Relaxed structures: In6Te7

Hydrostatic pressure was applied to In6Te7. The atoms and the lattice relaxed at each pressure.

In6Te7 (P21/m), at 2 GPa, relaxed in PBEsol (VASP):
{"group": "P2_1/m", "cell": {"a": 9.764, "b": 4.263, "c": 18.126, "beta": 100.93}, "sites": [["In", "2e", 0.018, 0.75, 0.6049], ["In", "2e", 0.0471, 0.75, 0.1066], ["In", "2e", 0.1587, 0.25, 0.8002], ["In", "2e", 0.3279, 0.75, 0.4633], ["In", "2e", 0.359, 0.25, 0.0498], ["In", "2e", 0.4622, 0.75, 0.26], ["Te", "2e", 0.1124, 0.75, 0.3256], ["Te", "2e", 0.1647, 0.75, 0.9727], ["Te", "2e", 0.1809, 0.25, 0.536], ["Te", "2e", 0.2318, 0.25, 0.1837], ["Te", "2e", 0.2723, 0.75, 0.7237], ["Te", "2e", 0.4452, 0.25, 0.8999], ["Te", "2e", 0.4694, 0.25, 0.3955]]}

In6Te7 (P21/m), at 4 GPa, relaxed in PBEsol (VASP):
{"group": "P2_1/m", "cell": {"a": 9.631, "b": 4.219, "c": 17.891, "beta": 100.96}, "sites": [["In", "2e", 0.0155, 0.75, 0.6041], ["In", "2e", 0.0498, 0.75, 0.1056], ["In", "2e", 0.1556, 0.25, 0.7998], ["In", "2e", 0.3282, 0.75, 0.4648], ["In", "2e", 0.3586, 0.25, 0.0501], ["In", "2e", 0.4649, 0.75, 0.2602], ["Te", "2e", 0.1153, 0.75, 0.3247], ["Te", "2e", 0.1652, 0.75, 0.9699], ["Te", "2e", 0.1839, 0.25, 0.5391], ["Te", "2e", 0.2332, 0.25, 0.1856], ["Te", "2e", 0.2734, 0.75, 0.7237], ["Te", "2e", 0.4446, 0.25, 0.8991], ["Te", "2e", 0.467, 0.25, 0.3939]]}

In6Te7 (P21/m), at 6 GPa, relaxed in PBEsol (VASP):
{"group": "P2_1/m", "cell": {"a": 9.491, "b": 4.192, "c": 17.702, "beta": 101.06}, "sites": [["In", "2e", 0.0124, 0.75, 0.6028], ["In", "2e", 0.0525, 0.75, 0.1051], ["In", "2e", 0.1518, 0.25, 0.7992], ["In", "2e", 0.3278, 0.75, 0.4675], ["In", "2e", 0.3584, 0.25, 0.0508], ["In", "2e", 0.4691, 0.75, 0.2609], ["Te", "2e", 0.1182, 0.75, 0.3246], ["Te", "2e", 0.165, 0.75, 0.9681], ["Te", "2e", 0.1872, 0.25, 0.5428], ["Te", "2e", 0.2354, 0.25, 0.1877], ["Te", "2e", 0.2735, 0.75, 0.7239], ["Te", "2e", 0.4434, 0.25, 0.8987], ["Te", "2e", 0.4616, 0.25, 0.3926]]}
